Computed properties of Sn2GePb7 (R3m)

This crystal was modelled from Sn2GeSi7 (R3m; itself made from Si by substitution) by replacing Si by Pb.

Method
We optimised the atoms and lattice with plane-wave PBEsol in Quantum ESPRESSO, keeping the symmetry. For comparison we relaxed it with the machine-learned potential MACE-MPA-0 and LDA (our DFT code).

Computing times, on virtual CPUs of a shared Intel Xeon server
Method | k-points | One run
PBEsol (Quantum ESPRESSO) | 8×8×8 | not given
LDA (our DFT code) | 8×8×8 | 1.9 min on 2 CPUs
r2SCAN (VASP) | 8×8×8 | not given
HSE06 (our DFT code) | 8×8×8 | 5.3 min on 16 CPUs
HISS+SOC (our DFT code) | 4×4×4 | 7.1 min on 16 CPUs
MACE-MPA-0 | n/a | 1.4 s on 1 CPU
One run is the wall time to compute the 10-atom cell from scratch, at fixed geometry with those k-points, plus any analysis of its bands, orbitals and charges, which differs between methods.

A machine-learned potential finds that this structure, once disturbed, distorts and gains at least 140 meV per atom. The density of states is a broadened average over interpolated bands, and can be 20% or more from the value at the Fermi level itself.

Properties
Formation energy (eV/atom): MACE-MPA-0 gives 0.252, LDA gives 0.261
Volume per atom (Å³): PBEsol gives 37.88, MACE-MPA-0 gives 39.01, LDA gives 36.75
Bulk modulus (GPa): MACE-MPA-0 gives 29
Density of states at E_F (states/eV per atom): PBEsol gives 0.24, LDA gives 0.23

It has no band gap in PBEsol. It has none in HSE06 either.

Stability
At 0 K, MACE-MPA-0 finds no imaginary vibration in a supercell of 40 atoms.

Structure
data_Sn2GePb7
_symmetry_space_group_name_H-M 'R3m'
_symmetry_Int_Tables_number 160
_cell_length_a 4.739
_cell_length_b 4.739
_cell_length_c 58.434
_cell_angle_alpha 90
_cell_angle_beta 90
_cell_angle_gamma 120
loop_
_atom_site_label
_atom_site_fract_x
_atom_site_fract_y
_atom_site_fract_z
Pb1 0 0 0.049
Pb2 0 0 0.6966
Pb3 0 0 0.452
Pb4 0 0 0.0998
Pb5 0 0 0.5031
Pb6 0 0 0.9032
Pb7 0 0 0.2966
Ge1 0 0 0.2497
Sn1 0 0 0.8531
Sn2 0 0 0.647